Relaxed structures: Sr3Cu2O7

In Sr3Cu2O7, one Sr atom in 12 (9-fold site) was replaced by Ca or Ba. All runs used one cell of 48 atoms, in which the atoms and the lattice relaxed.

Sr3Cu2O7 (I4/mmm), relaxed in r2SCAN:
{"group": "I4/mmm", "cell": {"a": 3.853, "c": 19.789}, "sites": [["Cu", "4e", 0, 0, 0.4027], ["O", "2b", 0, 0, 0.5], ["O", "4e", 0, 0, 0.3071], ["O", "8g", 0, 0.5, 0.0949], ["Sr", "2a", 0, 0, 0], ["Sr", "4e", 0, 0, 0.1809]]}

Sr3Cu2O7 (I4/mmm), relaxed in PBEsol:
{"group": "I4/mmm", "cell": {"a": 3.836, "c": 19.682}, "sites": [["Cu", "4e", 0, 0, 0.402], ["O", "2b", 0, 0, 0.5], ["O", "4e", 0, 0, 0.306], ["O", "8g", 0, 0.5, 0.0947], ["Sr", "2a", 0, 0, 0], ["Sr", "4e", 0, 0, 0.181]]}

Sr3Cu2O7 (I4/mmm), relaxed in HSE06:
{"group": "I4/mmm", "cell": {"a": 3.863, "c": 19.635}, "sites": [["Cu", "4e", 0, 0, 0.4033], ["O", "2b", 0, 0, 0.5], ["O", "4e", 0, 0, 0.3082], ["O", "8g", 0, 0.5, 0.0958], ["Sr", "2a", 0, 0, 0], ["Sr", "4e", 0, 0, 0.1806]]}

Ca substituting for Sr (9-fold site) in Sr3Cu2O7 (I4/mmm), 1 in 12, relaxed in r2SCAN:
48
Lattice="0 -7.6889 -0.0001 7.6889 0 0.0001 -1.9221 -1.9221 9.8578" pbc="T T T"
O 1.933 -5.756 0.004
O 5.755 -5.757 0.005
Sr 3.845 -3.844 0
Sr 7.688 -3.844 0
O 1.932 -1.933 0.005
Sr 3.845 -0.001 0
O 1.933 -7.689 1.876
O 5.756 -7.69 1.876
O 0 -5.756 1.876
Cu 1.926 -5.763 1.924
Cu 5.763 -5.763 1.924
O 3.845 -5.723 1.921
O 1.966 -3.844 1.921
O 5.724 -3.844 1.919
O 3.845 -1.965 1.919
O -0.001 -1.933 1.876
Cu 1.926 -1.926 1.924
Cu 5.763 -1.926 1.922
Ca 3.845 -3.844 3.488
Sr 0 -7.689 3.566
Sr 3.845 -7.689 3.579
Sr 0 -3.844 3.579
O 1.935 -5.754 3.808
O 5.754 -5.753 3.807
O 1.936 -1.935 3.807
O 5.753 -1.936 3.808
O -0.002 -7.691 6.044
O 3.846 -3.843 5.991
O 3.847 -7.69 6.052
O -0.001 -3.842 6.052
Sr 1.931 -5.758 6.275
Sr 5.758 -5.758 6.276
Sr 1.931 -1.931 6.276
Sr 5.758 -1.931 6.277
Cu 0 -7.689 7.934
Cu 3.845 -7.689 7.937
Cu 0 -3.844 7.937
Cu 3.844 -3.844 7.917
O 1.922 -7.691 7.979
O 5.767 -7.689 7.989
O -0.002 -5.767 7.979
O 3.847 -5.764 7.977
O 1.925 -3.842 7.977
O 5.765 -3.844 7.984
O 0 -1.922 7.989
O 3.845 -1.924 7.984
O 3.835 -3.854 9.854
Sr 5.766 -1.923 9.857

Ca substituting for Sr (9-fold site) in Sr3Cu2O7 (I4/mmm), 1 in 12, relaxed in PBEsol:
48
Lattice="0.0001 -7.6606 0 7.6606 -0.0001 0 -1.9151 -1.9151 9.8041" pbc="T T T"
O 1.934 -5.726 0.005
O 5.726 -5.73 0.005
Sr 3.831 -3.829 0.005
Sr 7.66 -3.829 -0.001
O 1.93 -1.935 0.005
Sr 3.831 -0.001 -0.001
O 1.929 -7.661 1.852
O 5.732 -7.661 1.853
O 0 -5.732 1.852
Cu 1.917 -5.744 1.925
O 3.83 -5.698 1.92
Cu 5.744 -5.743 1.925
O 1.963 -3.83 1.92
O 5.699 -3.83 1.916
O 3.831 -1.962 1.916
O -0.001 -1.928 1.853
Cu 1.917 -1.917 1.925
Cu 5.743 -1.917 1.922
Sr 0 -7.661 3.545
Ca 3.832 -3.829 3.482
Sr 3.831 -7.661 3.56
Sr 0 -3.83 3.56
O 1.919 -5.742 3.807
O 5.741 -5.74 3.806
O 1.921 -1.92 3.806
O 5.739 -1.922 3.806
O 3.831 -3.829 5.934
O -0.002 -7.663 5.991
O 3.832 -7.662 5.998
O -0.001 -3.829 5.998
Sr 1.923 -5.737 6.24
Sr 5.738 -5.738 6.24
Sr 1.923 -1.923 6.24
Sr 5.738 -1.923 6.241
Cu 0 -7.661 7.877
O 1.915 -7.664 7.941
Cu 3.831 -7.661 7.88
O -0.003 -5.746 7.941
O 3.834 -5.743 7.938
Cu 0 -3.83 7.88
O 1.917 -3.827 7.938
Cu 3.83 -3.83 7.856
O 5.743 -3.829 7.946
O 3.832 -1.917 7.946
O 5.746 -7.662 7.952
O -0.001 -1.915 7.952
O 3.816 -3.844 9.799
Sr 5.744 -1.917 9.8

Ca substituting for Sr (9-fold site) in Sr3Cu2O7 (I4/mmm), 1 in 12, relaxed in HSE06:
48
Lattice="0.0001 -7.7102 0 7.7102 -0.0001 0 -1.9276 -1.9276 9.7884" pbc="T T T"
O 1.947 -5.763 0.004
O 5.764 -5.764 0.004
O 1.946 -1.946 0.004
O 1.937 -7.71 1.873
O 5.773 -7.712 1.874
O 0 -5.773 1.873
Cu 1.932 -5.779 1.902
Cu 5.778 -5.779 1.902
O 3.855 -5.74 1.927
O 1.97 -3.855 1.927
O 5.741 -3.854 1.924
O 3.856 -1.969 1.924
O -0.001 -1.937 1.874
Cu 1.932 -1.932 1.902
Cu 5.778 -1.932 1.9
Sr 0 -7.711 3.535
Sr 3.855 -7.711 3.549
Sr -0.001 -3.855 3.549
Ca 3.856 -3.854 3.45
O 1.935 -5.775 3.762
O 5.774 -5.773 3.761
O 1.937 -1.936 3.761
O 5.772 -1.938 3.762
O -0.003 -7.713 6.025
O 3.858 -7.713 6.03
O -0.003 -3.853 6.03
O 3.858 -3.853 5.979
Sr 1.936 -5.774 6.236
Sr 5.774 -5.774 6.237
Sr 1.936 -1.936 6.237
Sr 5.774 -1.936 6.24
Cu -0.001 -7.711 7.89
O 1.928 -7.712 7.903
Cu 3.856 -7.711 7.893
O 5.782 -7.71 7.918
O -0.002 -5.782 7.903
O 3.857 -5.781 7.901
Cu -0.001 -3.855 7.893
O 1.93 -3.853 7.901
Cu 3.855 -3.855 7.875
O 5.78 -3.855 7.915
O 0 -1.928 7.918
O 3.855 -1.93 7.915
Sr 1.928 -5.782 9.786
Sr 5.782 -5.782 9.786
O 3.84 -3.87 9.783
Sr 1.928 -1.928 9.786
Sr 5.782 -1.928 9.787

Ba substituting for Sr (9-fold site) in Sr3Cu2O7 (I4/mmm), 1 in 12, relaxed in r2SCAN:
48
Lattice="0 -7.7263 -0.0001 7.7263 0 0.0001 -1.9315 -1.9315 9.9412" pbc="T T T"
Sr 3.862 -3.864 0.003
O 5.794 -1.933 0.015
O 1.925 -7.726 1.861
O 5.801 -7.725 1.863
O 0 -5.801 1.861
Cu 1.923 -5.803 1.922
O 3.863 -5.83 1.863
Cu 5.803 -5.803 1.923
O 1.896 -3.863 1.863
O 5.831 -3.865 1.866
O 0.002 -1.925 1.863
Cu 1.923 -1.923 1.923
O 3.862 -1.896 1.866
Cu 5.803 -1.923 1.927
Sr 0 -7.726 3.591
Sr 3.863 -7.726 3.583
Sr 0 -3.863 3.583
Ba 3.863 -3.863 3.675
O 1.887 -5.84 3.822
O 5.839 -5.839 3.824
O 1.887 -1.887 3.824
O 5.839 -1.887 3.825
O 0 -7.727 6.121
O 3.863 -7.727 6.11
O 0 -3.863 6.11
O 3.863 -3.863 6.186
Sr 1.919 -5.807 6.361
Sr 5.807 -5.807 6.361
Sr 1.919 -1.919 6.361
Sr 5.807 -1.919 6.36
Cu 0 -7.726 8.017
Cu 3.863 -7.726 8.013
Cu 0 -3.863 8.013
Cu 3.863 -3.863 8.044
O 1.932 -7.725 8.054
O 5.795 -7.726 8.054
O 0.002 -5.795 8.054
O 3.862 -5.796 8.059
O 1.93 -3.865 8.059
O 5.796 -3.863 8.059
O 0 -1.932 8.054
O 3.863 -1.93 8.059
O 0.003 -7.723 9.937
O 3.861 -7.722 9.935
Sr -1.93 -5.796 9.936
O 0.004 -3.866 9.935
Sr -1.93 -1.93 9.937
Sr 1.931 -1.93 9.936

Ba substituting for Sr (9-fold site) in Sr3Cu2O7 (I4/mmm), 1 in 12, relaxed in PBEsol:
48
Lattice="0.0001 -7.6933 0 7.6933 -0.0001 0 -1.9232 -1.9232 9.8835" pbc="T T T"
Sr 3.846 -3.847 0
O 5.766 -1.927 0.016
O 1.917 -7.693 1.848
O 0 -5.777 1.848
O 3.847 -5.805 1.846
O 1.888 -3.846 1.846
O 5.806 -3.848 1.849
O 3.845 -1.887 1.849
O 5.777 -7.692 1.851
Cu 1.917 -5.777 1.928
Cu 5.777 -5.776 1.929
O 0.001 -1.917 1.851
Cu 1.917 -1.916 1.929
Cu 5.777 -1.916 1.933
Sr 0 -7.693 3.574
Sr 3.847 -7.693 3.566
Sr 0.001 -3.847 3.566
Ba 3.847 -3.847 3.647
O 1.881 -5.812 3.824
O 5.812 -5.812 3.826
O 1.882 -1.881 3.826
O 5.812 -1.882 3.827
O 0 -7.693 6.064
O 3.847 -7.693 6.053
O 0 -3.846 6.053
O 3.847 -3.846 6.121
Sr 1.911 -5.782 6.321
Sr 5.782 -5.782 6.321
Sr 1.911 -1.911 6.321
Sr 5.782 -1.911 6.32
Cu 0 -7.693 7.957
O 1.924 -7.691 8.013
Cu 3.847 -7.693 7.952
O 5.77 -7.693 8.012
O 0.002 -5.77 8.013
O 3.845 -5.771 8.015
Cu 0 -3.847 7.952
O 1.922 -3.849 8.015
Cu 3.847 -3.847 7.982
O 5.771 -3.847 8.014
O 0 -1.923 8.012
O 3.846 -1.922 8.014
O 0.001 -7.692 9.88
O 3.845 -7.694 9.878
Sr -1.923 -5.771 9.878
O 0 -3.848 9.878
Sr -1.923 -1.923 9.881
Sr 1.923 -1.923 9.878

Ba substituting for Sr (9-fold site) in Sr3Cu2O7 (I4/mmm), 1 in 12, relaxed in HSE06:
48
Lattice="0.0001 -7.7477 0 7.7477 -0.0001 0 -1.9369 -1.9369 9.8682" pbc="T T T"
Sr 3.873 -3.874 0.004
O 5.802 -1.945 0.019
O 1.93 -7.747 1.865
O 5.817 -7.745 1.865
O 0 -5.817 1.865
Cu 1.928 -5.819 1.896
O 3.874 -5.848 1.866
Cu 5.82 -5.82 1.896
O 1.9 -3.874 1.866
O 5.848 -3.877 1.868
O 0.002 -1.93 1.865
Cu 1.928 -1.928 1.896
O 3.871 -1.9 1.868
Cu 5.82 -1.928 1.901
Sr 3.874 -7.748 3.547
Sr 0 -3.873 3.547
Sr 0 -7.748 3.555
Ba 3.874 -3.874 3.643
O 1.896 -5.852 3.77
O 5.852 -5.852 3.77
O 1.896 -1.896 3.77
O 5.852 -1.896 3.773
O -0.001 -7.748 6.098
O 3.875 -7.749 6.089
O -0.001 -3.873 6.089
O 3.875 -3.872 6.158
Sr 1.925 -5.823 6.322
Sr 5.824 -5.823 6.323
Sr 1.925 -1.924 6.323
Sr 5.823 -1.924 6.322
Cu 0.001 -7.747 7.968
O 1.936 -7.746 7.978
Cu 3.874 -7.747 7.964
O 5.812 -7.748 7.982
O 0.001 -5.811 7.978
O 3.873 -5.812 7.982
Cu 0.001 -3.874 7.964
O 1.935 -3.875 7.982
Cu 3.874 -3.874 7.993
O 5.813 -3.874 7.987
O 0 -1.936 7.982
O 3.874 -1.935 7.987
O 0.004 -7.744 9.865
O 3.868 -7.743 9.862
Sr -1.936 -5.812 9.866
O 0.005 -3.88 9.862
Sr -1.936 -1.936 9.865
Sr 1.936 -1.936 9.866
